Relaxed structures: In3AlP2Sb2

A uniaxial stress strained In3AlP2Sb2 along [11-20]. Positive strain is tensile. Indices refer to the conventional cell of the ordered crystal (R3m). The atoms and the rest of the lattice relaxed, so that the only stress is the imposed one.

In3AlP2Sb2 (R3m), relaxed in r2SCAN (VASP):
{"group": "R3m", "cell": {"a": 4.321, "c": 42.808}, "sites": [["Al", "3a", 0, 0, 0.7431], ["In", "3a", 0, 0, 0.0021], ["In", "3a", 0, 0, 0.2575], ["In", "3a", 0, 0, 0.4987], ["P", "3a", 0, 0, 0.0623], ["P", "3a", 0, 0, 0.3169], ["Sb", "3a", 0, 0, 0.5641], ["Sb", "3a", 0, 0, 0.8053]]}

In3AlP2Sb2 (R3m), relaxed in PBE (CP2K):
{"group": "R3m", "cell": {"a": 4.375, "c": 43.338}, "sites": [["Al", "3a", 0, 0, 0.2572], ["In", "3a", 0, 0, 0.5015], ["In", "3a", 0, 0, 0.7421], ["In", "3a", 0, 0, 0.9979], ["P", "3a", 0, 0, 0.6828], ["P", "3a", 0, 0, 0.9375], ["Sb", "3a", 0, 0, 0.1949], ["Sb", "3a", 0, 0, 0.436]]}

In3AlP2Sb2 (R3m), -1% uniaxial strain along [11-20], relaxed in PBEsol (VASP):
{"group": "Cm", "cell": {"a": 7.488, "b": 4.259, "c": 14.432, "beta": 99.7}, "sites": [["Al", "2a", 0.2575, 0, 0.7723], ["In", "2a", 0.2412, 0.5, 0.2262], ["In", "2a", 0.498, 0.5, 0.9938], ["In", "2a", 0.4995, 0, 0.5037], ["P", "2a", 0.184, 0.5, 0.0484], ["P", "2a", 0.4379, 0.5, 0.8128], ["Sb", "2a", 0.1949, 0, 0.5848], ["Sb", "2a", 0.437, 0, 0.308]]}

In3AlP2Sb2 (R3m), -1% uniaxial strain along [11-20], relaxed in PBE (CP2K):
{"group": "Cm", "cell": {"a": 7.611, "b": 4.332, "c": 14.679, "beta": 99.72}, "sites": [["Al", "2a", 0.2578, 0, 0.7716], ["In", "2a", 0.2408, 0.5, 0.2262], ["In", "2a", 0.4982, 0.5, 0.9934], ["In", "2a", 0.4994, 0, 0.5044], ["P", "2a", 0.1843, 0.5, 0.0485], ["P", "2a", 0.4381, 0.5, 0.8127], ["Sb", "2a", 0.1947, 0, 0.5851], ["Sb", "2a", 0.4366, 0, 0.308]]}

In3AlP2Sb2 (R3m), -0.5% uniaxial strain along [11-20], relaxed in PBEsol (VASP):
{"group": "Cm", "cell": {"a": 7.475, "b": 4.281, "c": 14.422, "beta": 99.81}, "sites": [["Al", "2a", 0.2576, 0, 0.7724], ["In", "2a", 0, 0.5, 0.5038], ["In", "2a", 0.2416, 0.5, 0.2263], ["In", "2a", 0.4981, 0.5, 0.9939], ["P", "2a", 0.1835, 0.5, 0.0483], ["P", "2a", 0.4378, 0.5, 0.8128], ["Sb", "2a", 0.1947, 0, 0.5846], ["Sb", "2a", 0.4367, 0, 0.3079]]}

In3AlP2Sb2 (R3m), -0.5% uniaxial strain along [11-20], relaxed in PBE (CP2K):
{"group": "Cm", "cell": {"a": 7.599, "b": 4.353, "c": 14.67, "beta": 99.82}, "sites": [["Al", "2a", 0.2577, 0, 0.7717], ["In", "2a", 0.2413, 0.5, 0.2263], ["In", "2a", 0.4984, 0.5, 0.9935], ["In", "2a", 0.4999, 0, 0.5045], ["P", "2a", 0.1839, 0.5, 0.0485], ["P", "2a", 0.4379, 0.5, 0.8126], ["Sb", "2a", 0.1945, 0, 0.5849], ["Sb", "2a", 0.4364, 0, 0.3079]]}

In3AlP2Sb2 (R3m), +0.5% uniaxial strain along [11-20], relaxed in PBEsol (VASP):
{"group": "Cm", "cell": {"a": 7.434, "b": 4.324, "c": 14.413, "beta": 100.03}, "sites": [["Al", "2a", 0.2574, 0, 0.7724], ["In", "2a", 0.0025, 0.5, 0.504], ["In", "2a", 0.2426, 0.5, 0.2265], ["In", "2a", 0.498, 0.5, 0.994], ["P", "2a", 0.1821, 0.5, 0.0482], ["P", "2a", 0.4374, 0.5, 0.8127], ["Sb", "2a", 0.195, 0, 0.5844], ["Sb", "2a", 0.4351, 0, 0.3078]]}

In3AlP2Sb2 (R3m), +0.5% uniaxial strain along [11-20], relaxed in PBE (CP2K):
{"group": "Cm", "cell": {"a": 7.558, "b": 4.397, "c": 14.661, "beta": 100.02}, "sites": [["Al", "2a", 0.257, 0, 0.7717], ["In", "2a", 0.0026, 0.5, 0.5047], ["In", "2a", 0.2424, 0.5, 0.2265], ["In", "2a", 0.4982, 0.5, 0.9937], ["P", "2a", 0.1825, 0.5, 0.0484], ["P", "2a", 0.4374, 0.5, 0.8126], ["Sb", "2a", 0.1949, 0, 0.5847], ["Sb", "2a", 0.4349, 0, 0.3078]]}

In3AlP2Sb2 (R3m), +1% uniaxial strain along [11-20], relaxed in PBEsol (VASP):
{"group": "Cm", "cell": {"a": 7.421, "b": 4.345, "c": 14.404, "beta": 100.15}, "sites": [["Al", "2a", 0.2574, 0, 0.7724], ["In", "2a", 0.0031, 0.5, 0.5041], ["In", "2a", 0.2428, 0.5, 0.2266], ["In", "2a", 0.4982, 0.5, 0.9942], ["P", "2a", 0.1817, 0.5, 0.0482], ["P", "2a", 0.4373, 0.5, 0.8126], ["Sb", "2a", 0.1948, 0, 0.5842], ["Sb", "2a", 0.4346, 0, 0.3076]]}

In3AlP2Sb2 (R3m), +1% uniaxial strain along [11-20], relaxed in r2SCAN (VASP):
{"group": "Cm", "cell": {"a": 7.449, "b": 4.364, "c": 14.473, "beta": 100.12}, "sites": [["Al", "2a", 0.2431, 0.5, 0.2291], ["In", "2a", 0.0016, 0, 0.0061], ["In", "2a", 0.2569, 0, 0.7723], ["In", "2a", 0.497, 0, 0.4958], ["P", "2a", 0.0622, 0, 0.1872], ["P", "2a", 0.3177, 0, 0.951], ["Sb", "2a", 0.0658, 0.5, 0.6923], ["Sb", "2a", 0.3057, 0.5, 0.4162]]}

In3AlP2Sb2 (R3m), +1% uniaxial strain along [11-20], relaxed in PBE (CP2K):
{"group": "Cm", "cell": {"a": 7.545, "b": 4.419, "c": 14.652, "beta": 100.12}, "sites": [["Al", "2a", 0.2568, 0, 0.7717], ["In", "2a", 0.0035, 0.5, 0.5048], ["In", "2a", 0.2427, 0.5, 0.2267], ["In", "2a", 0.4982, 0.5, 0.9938], ["P", "2a", 0.182, 0.5, 0.0483], ["P", "2a", 0.4372, 0.5, 0.8125], ["Sb", "2a", 0.195, 0, 0.5846], ["Sb", "2a", 0.4345, 0, 0.3077]]}

In3AlP2Sb2 (R3m), +1% uniaxial strain along [11-20], other dimensions held, relaxed in PBEsol (VASP):
{"group": "Cm", "cell": {"a": 7.452, "b": 4.345, "c": 14.424, "beta": 99.92}, "sites": [["Al", "2a", 0.2424, 0.5, 0.2277], ["In", "2a", 0.0017, 0, 0.0058], ["In", "2a", 0.2575, 0, 0.7733], ["In", "2a", 0.497, 0, 0.4959], ["P", "2a", 0.0624, 0, 0.1873], ["P", "2a", 0.318, 0, 0.9517], ["Sb", "2a", 0.0657, 0.5, 0.6924], ["Sb", "2a", 0.3053, 0.5, 0.4159]]}

In3AlP2Sb2 (R3m), +1% uniaxial strain along [11-20], other dimensions held, relaxed in PBE (CP2K):
{"group": "Cm", "cell": {"a": 7.578, "b": 4.419, "c": 14.666, "beta": 99.92}, "sites": [["Al", "2a", 0.243, 0.5, 0.2284], ["In", "2a", 0.0018, 0, 0.0062], ["In", "2a", 0.2577, 0, 0.7732], ["In", "2a", 0.4965, 0, 0.4952], ["P", "2a", 0.0625, 0, 0.1874], ["P", "2a", 0.3178, 0, 0.9516], ["Sb", "2a", 0.0658, 0.5, 0.6924], ["Sb", "2a", 0.3049, 0.5, 0.4156]]}
